Ca2SnP2 (Cmc21)

Ca2SnP2 was modelled from Ca2GeP2 (Cmc21) by replacing Ge by Sn.

How was it computed?
The geometry is from r2SCAN (our DFT code, 500 eV cutoff) under symmetry constraints. Single-point runs followed with the hybrid HSE06 (VASP).

Computing times, on virtual CPUs of a shared AMD EPYC server
Method | k-points | One run
r2SCAN (our DFT code) | 6×4×6 | 1.8 min on 1 CPU
mBEEF (VASP) | 6×4×6 | not given
HSE06 (VASP) | 4×2×4 | not given
One run is the wall time to compute the 10-atom cell from scratch, at fixed geometry with those k-points, plus any analysis of its bands, orbitals and charges, which differs between methods.

The formation energy's elemental references include orthorhombic P.

Where are the atoms?
The crystal is orthorhombic (Cmc21). Its primitive cell in JSON:
{"lattice_angstrom": [[3.8999, 0.0, 0.0], [0.0, 0.0, 6.3574], [1.95, -9.8681, 0.0]], "species": ["P", "P", "P", "P", "Ca", "Ca", "Ca", "Ca", "Sn", "Sn"], "fractional": [[0.1973, 0.2702, 0.6054], [0.8027, 0.7702, 0.3946], [0.4192, 0.3137, 0.1616], [0.5808, 0.8137, 0.8384], [0.0243, 0.523, 0.9514], [0.9757, 0.023, 0.0486], [0.1919, 0.7813, 0.6163], [0.8081, 0.2813, 0.3837], [0.3854, 0.709, 0.2293], [0.6146, 0.209, 0.7707]]}

What does the calculation predict?
Property | Method and value
Band gap (eV) | r2SCAN gives 0.76, HSE06 gives 1.04
Formation energy (eV/atom) | r2SCAN gives −0.931
Volume per atom (Å³) | r2SCAN gives 24.47

In r2SCAN the gap is indirect; the valence edge is mainly P p. PBEsol in our DFT code disagrees on the band gap, giving 0.45 eV. Local-orbital PBEsol+D3(BJ) in the program GPAW disagrees on the band gap, giving 0.47 eV.

What is known of its stability?
At 0 K, r2SCAN finds no imaginary vibration at the zone centre, though PBEsol in our DFT code finds it unstable against strain.